Sr2GdAs6 (P21/c)

The starting structure is that of SrP2 (P21/c), with the Sr on one of its sites replaced by Gd, and P replaced by As.

Method
VASP relaxed the atoms and the lattice in PBE+U, with PBE PAW potentials (As, Sr_sv, Gd), a 520 eV cutoff, Gaussian smearing of 0.1 eV, U = 6 eV on Gd f and 5×2×4 k-points along the computed cell's own vectors. The spins are collinear and spin–orbit coupling is left out, so no moment has an orbital part. An atom's moment is the part within a sphere round it, so the atoms' moments needn't add up to the cell's. In a test, a search of spin orders like the one below ended with antiparallel spins for three in four known antiferromagnets, and with parallel ones for seven in eight ferromagnets.

Computing times, on virtual CPUs of a shared Intel Xeon server
Method | k-points | Work | Runs | Total CPU time
PBE+U (VASP) | 5×2×4 | 1 cell of 18 atoms, relaxed | 7 | 12 h
A total includes any relaxation, mostly from another method's geometry, and further runs for band edges, spin states, other properties or references, whose cells and meshes can differ.

The PBE+U formation energy is against the pure elements, each relaxed by the same method, and has no fitted corrections. In a test on known compounds, such values lay typically 0.05 eV per atom from measured enthalpies, and over 0.18 in one case of ten. It doesn't show whether the crystal is stable against other compounds.

Structure
The crystal is monoclinic (P21/c). Its 18-atom cell in extended XYZ format, in Å:
18
Lattice="6.4417 0 -0.1845 0 12.2956 0 -4.8711 0 6.3249" pbc="T T T"
As -3.31 5.092 4.724
As 2.446 11.24 4.579
As 4.881 7.204 1.417
As -0.875 1.056 1.561
As -1.512 1.804 3.882
As 0.647 7.952 5.421
As 3.082 10.492 2.258
As 0.924 4.344 0.72
As -0.999 4.21 4.379
As 0.134 10.358 4.924
As 2.57 8.086 1.762
As 1.436 1.938 1.216
Sr 1.674 2.129 4.434
Sr -2.539 8.277 4.869
Sr -0.104 10.166 1.707
Sr 4.11 4.018 1.271
Gd 0.785 6.148 3.07
Gd 3.221 0 -0.092

Spin moments in μB, in the same order of atoms:
PBE+U: 0.01 0.01 0.01 0.01 0.00 0.00 0.00 0.00 0.01 0.01 0.01 0.01 0.00 0.00 0.00 0.00 6.99 6.99

Results
Property | Method and value
Net spin moment of the 18-atom cell | PBE+U gives 15.22 μB
Formation energy | PBE+U gives −0.702 eV/atom
Volume | PBE+U gives 27.22 Å³ per atom

In PBE+U the state given has parallel spins, and no gap or one of under 0.1 eV. Its spins started with sizes of 7 μB on Gd. The crystal was first relaxed from a start with parallel spins, and one other pattern of signs was then tried at that geometry. The first state is the one given. The other had antiparallel spins that cancel, and lay 4 meV per atom of Gd above it. So small a difference leaves the true order open. The relaxation kept the symmetry of the atoms and their starting spins. Any distortions of under 0.02 Å were then averaged out.